Relaxed structures: Ca3Ag2Zn

In Ca3Ag2Zn, one Ca atom in 12 (next to 4 Ag and 4 Zn) was replaced by Sc or Zr. All runs used one cell of 24 atoms, in which the atoms and the lattice relaxed.

Ca3Ag2Zn (P4/mmm), relaxed in r2SCAN:
{"group": "P4/mmm", "cell": {"a": 3.688, "c": 10.965}, "sites": [["Ag", "2h", 0.5, 0.5, 0.1672], ["Ca", "1a", 0, 0, 0], ["Ca", "2g", 0, 0, 0.3365], ["Zn", "1d", 0.5, 0.5, 0.5]]}

Ca3Ag2Zn (P4/mmm), relaxed in PBEsol:
{"group": "P4/mmm", "cell": {"a": 3.649, "c": 10.804}, "sites": [["Ag", "2h", 0.5, 0.5, 0.1671], ["Ca", "1a", 0, 0, 0], ["Ca", "2g", 0, 0, 0.3357], ["Zn", "1d", 0.5, 0.5, 0.5]]}

Ca3Ag2Zn (P4/mmm), relaxed in r2SCAN+D3(BJ)-ATM:
{"group": "P4/mmm", "cell": {"a": 3.661, "c": 10.893}, "sites": [["Ag", "2h", 0.5, 0.5, 0.1672], ["Ca", "1a", 0, 0, 0], ["Ca", "2g", 0, 0, 0.3366], ["Zn", "1d", 0.5, 0.5, 0.5]]}

Ca3Ag2Zn (P4/mmm), relaxed in HSE06:
{"group": "P4/mmm", "cell": {"a": 3.753, "c": 11.126}, "sites": [["Ag", "2h", 0.5, 0.5, 0.1675], ["Ca", "1a", 0, 0, 0], ["Ca", "2g", 0, 0, 0.337], ["Zn", "1d", 0.5, 0.5, 0.5]]}

Sc substituting for Ca (next to 4 Ag and 4 Zn) in Ca3Ag2Zn (P4/mmm), 1 in 12, relaxed in r2SCAN:
{"group": "I4mm", "cell": {"a": 7.295, "c": 21.935}, "sites": [["Ag", "8c", 0.2321, 0.2321, 0.0894], ["Ag", "8c", 0.2487, 0.2487, 0.9161], ["Ca", "2a", 0, 0, 0.3344], ["Ca", "2a", 0, 0, 0.5045], ["Ca", "2a", 0, 0, 0.6683], ["Ca", "2a", 0, 0, 0.8267], ["Ca", "2a", 0, 0, 0.9987], ["Ca", "4b", 0, 0.5, 0.0013], ["Ca", "4b", 0, 0.5, 0.1679], ["Ca", "4b", 0, 0.5, 0.3302], ["Sc", "2a", 0, 0, 0.1694], ["Zn", "8c", 0.2266, 0.2266, 0.2444]]}

Sc substituting for Ca (next to 4 Ag and 4 Zn) in Ca3Ag2Zn (P4/mmm), 1 in 12, relaxed in PBEsol:
{"group": "I4mm", "cell": {"a": 7.22, "c": 21.625}, "sites": [["Ag", "8c", 0.2313, 0.2313, 0.0894], ["Ag", "8c", 0.2496, 0.2496, 0.9161], ["Ca", "2a", 0, 0, 0.3342], ["Ca", "2a", 0, 0, 0.5045], ["Ca", "2a", 0, 0, 0.6677], ["Ca", "2a", 0, 0, 0.8272], ["Ca", "2a", 0, 0, 0.9982], ["Ca", "4b", 0, 0.5, 0.0014], ["Ca", "4b", 0, 0.5, 0.1677], ["Ca", "4b", 0, 0.5, 0.3307], ["Sc", "2a", 0, 0, 0.1695], ["Zn", "8c", 0.2289, 0.2289, 0.2444]]}

Sc substituting for Ca (next to 4 Ag and 4 Zn) in Ca3Ag2Zn (P4/mmm), 1 in 12, relaxed in r2SCAN+D3(BJ)-ATM:
{"group": "I4mm", "cell": {"a": 7.246, "c": 21.772}, "sites": [["Ag", "8c", 0.2333, 0.2333, 0.0891], ["Ag", "8c", 0.2486, 0.2486, 0.9161], ["Ca", "2a", 0, 0, 0.3345], ["Ca", "2a", 0, 0, 0.5044], ["Ca", "2a", 0, 0, 0.6684], ["Ca", "2a", 0, 0, 0.8266], ["Ca", "2a", 0, 0, 0.9988], ["Ca", "4b", 0, 0.5, 0.0013], ["Ca", "4b", 0, 0.5, 0.1679], ["Ca", "4b", 0, 0.5, 0.3302], ["Sc", "2a", 0, 0, 0.1693], ["Zn", "8c", 0.2271, 0.2271, 0.2446]]}

Sc substituting for Ca (next to 4 Ag and 4 Zn) in Ca3Ag2Zn (P4/mmm), 1 in 12, relaxed in HSE06:
{"group": "I4mm", "cell": {"a": 7.404, "c": 22.281}, "sites": [["Ag", "8c", 0.2306, 0.2306, 0.0899], ["Ag", "8c", 0.249, 0.249, 0.9159], ["Ca", "2a", 0, 0, 0.3335], ["Ca", "2a", 0, 0, 0.5043], ["Ca", "2a", 0, 0, 0.668], ["Ca", "2a", 0, 0, 0.8268], ["Ca", "2a", 0, 0, 0.9991], ["Ca", "4b", 0, 0.5, 0.0015], ["Ca", "4b", 0, 0.5, 0.1677], ["Ca", "4b", 0, 0.5, 0.3302], ["Sc", "2a", 0, 0, 0.17], ["Zn", "8c", 0.2275, 0.2275, 0.244]]}

Zr substituting for Ca (next to 4 Ag and 4 Zn) in Ca3Ag2Zn (P4/mmm), 1 in 12, relaxed in r2SCAN:
{"group": "I4mm", "cell": {"a": 7.284, "c": 21.965}, "sites": [["Ag", "8c", 0.2297, 0.2297, 0.0901], ["Ag", "8c", 0.2481, 0.2481, 0.9157], ["Ca", "2a", 0, 0, 0.3347], ["Ca", "2a", 0, 0, 0.5044], ["Ca", "2a", 0, 0, 0.6677], ["Ca", "2a", 0, 0, 0.8264], ["Ca", "2a", 0, 0, 0.9991], ["Ca", "4b", 0, 0.5, 0.0013], ["Ca", "4b", 0, 0.5, 0.1675], ["Ca", "4b", 0, 0.5, 0.3302], ["Zn", "8c", 0.2267, 0.2267, 0.2439], ["Zr", "2a", 0, 0, 0.1714]]}

Zr substituting for Ca (next to 4 Ag and 4 Zn) in Ca3Ag2Zn (P4/mmm), 1 in 12, relaxed in PBEsol:
{"group": "I4mm", "cell": {"a": 7.203, "c": 21.695}, "sites": [["Ag", "8c", 0.2287, 0.2287, 0.0899], ["Ag", "8c", 0.2493, 0.2493, 0.9157], ["Ca", "2a", 0, 0, 0.3345], ["Ca", "2a", 0, 0, 0.5047], ["Ca", "2a", 0, 0, 0.6672], ["Ca", "2a", 0, 0, 0.8268], ["Ca", "2a", 0, 0, 0.9982], ["Ca", "4b", 0, 0.5, 0.0013], ["Ca", "4b", 0, 0.5, 0.1674], ["Ca", "4b", 0, 0.5, 0.3307], ["Zn", "8c", 0.2285, 0.2285, 0.244], ["Zr", "2a", 0, 0, 0.1713]]}

Zr substituting for Ca (next to 4 Ag and 4 Zn) in Ca3Ag2Zn (P4/mmm), 1 in 12, relaxed in r2SCAN+D3(BJ)-ATM:
{"group": "I4mm", "cell": {"a": 7.236, "c": 21.799}, "sites": [["Ag", "8c", 0.2314, 0.2314, 0.0897], ["Ag", "8c", 0.2479, 0.2479, 0.9158], ["Ca", "2a", 0, 0, 0.3348], ["Ca", "2a", 0, 0, 0.5044], ["Ca", "2a", 0, 0, 0.668], ["Ca", "2a", 0, 0, 0.8263], ["Ca", "2a", 0, 0, 0.9992], ["Ca", "4b", 0, 0.5, 0.0012], ["Ca", "4b", 0, 0.5, 0.1676], ["Ca", "4b", 0, 0.5, 0.3301], ["Zn", "8c", 0.2272, 0.2272, 0.2441], ["Zr", "2a", 0, 0, 0.1712]]}

Zr substituting for Ca (next to 4 Ag and 4 Zn) in Ca3Ag2Zn (P4/mmm), 1 in 12, relaxed in HSE06:
{"group": "I4mm", "cell": {"a": 7.379, "c": 22.35}, "sites": [["Ag", "8c", 0.2267, 0.2267, 0.0908], ["Ag", "8c", 0.2485, 0.2485, 0.9155], ["Ca", "2a", 0, 0, 0.3332], ["Ca", "2a", 0, 0, 0.5043], ["Ca", "2a", 0, 0, 0.6674], ["Ca", "2a", 0, 0, 0.8263], ["Ca", "2a", 0, 0, 0.9995], ["Ca", "4b", 0, 0.5, 0.0018], ["Ca", "4b", 0, 0.5, 0.1674], ["Ca", "4b", 0, 0.5, 0.3301], ["Zn", "8c", 0.2274, 0.2274, 0.2432], ["Zr", "2a", 0, 0, 0.1723]]}
